Tetragonal CrRhNi6 from first principles

CrRhNi6 was built from CrPdNi6 (P4/mmm) by replacing Pd by Rh.

How was it computed?
VASP relaxed the cell in PBEsol, with PBE PAW potentials (Cr_pv, Ni, Rh_pv), a 500 eV cutoff, Gaussian smearing of 0.1 eV. A copy was also relaxed with the machine-learned potential PET-OMat-S.

Computing times, on virtual CPUs of a shared Intel Xeon server
Method | k-points | One run
PBEsol (VASP) | 7×7×7 | not given
r2SCAN (VASP) | 7×7×7 | not given
PET-OMat-S | n/a | under 1 s on 1 CPU
PBEsol+DMFT (w2dynamics) | 14×14×8 | 44 min on 4 CPUs
One run is the wall time to compute the 16-atom cell from scratch, at fixed geometry with those k-points, plus any analysis of its bands, orbitals and charges, which differs between methods. DMFT's k-points and times are for primitive cells, which can have fewer atoms, and one run covers its bands and all the iterations of its loop.

The density of states is a broadened average over interpolated bands, and can be 20% or more from the value at the Fermi level itself. Bulk CrRhNi6 was computed with one antiparallel order, which can lower its symmetry. At its relaxed geometry under PBEsol, the parallel order ends about 20 meV per magnetic atom higher, and no other order was tried.

Where are the atoms?
The crystal is tetragonal (P4/mmm). Its 16-atom cell in extended XYZ format, in Å:
16
Lattice="-3.5252 -3.5252 0 -3.5252 3.5252 0 -3.5252 0 -7.025" pbc="T T T"
Cr 0 0 0
Cr -3.525 0 0
Ni -1.763 -1.763 0
Ni -5.288 -1.763 -3.512
Ni -7.05 -1.763 -5.328
Ni -3.525 1.763 -1.697
Ni -8.813 0 -5.328
Ni -1.763 0 -1.697
Ni -1.763 1.763 0
Ni -5.288 1.763 -3.512
Ni -7.05 1.763 -5.328
Ni -3.525 -1.763 -1.697
Ni -5.288 0 -5.328
Ni -5.288 0 -1.697
Rh -3.525 0 -3.512
Rh -7.05 0 -3.513

What does the calculation predict?
Property | Method and value
Volume per atom (Å³) | PBEsol gives 10.91, PET-OMat-S gives 11.35
Bulk modulus (GPa) | PET-OMat-S gives 194
Density of states within 0.4 eV of E_F (states/eV per atom) | PBEsol gives 1.69

It has no band gap in PBEsol, and the states at the Fermi level are mainly Ni d. r2SCAN in the program VASP disagrees on the density of states within 0.4 eV of E_F, giving 1.16 states/eV per atom. Dynamical mean-field theory (PBEsol+DMFT in w2dynamics; U = 4.5 eV and J = 0.7 eV on Cr d; U = 8.5 eV and J = 0.93 eV on Ni d; U = 4.5 eV and J = 0.67 eV on Rh d) describes the paramagnet at 600 K. Such results depend on U and J. The paramagnet is a metal whose quasiparticles are damped, so its mass enhancement is rough. It has a mass enhancement of 2.3 and unscreened d moments of up to 2.1 μB.

What is known of its stability?
At 0 K, PET-OMat-S finds no imaginary vibration in a supercell of 64 atoms.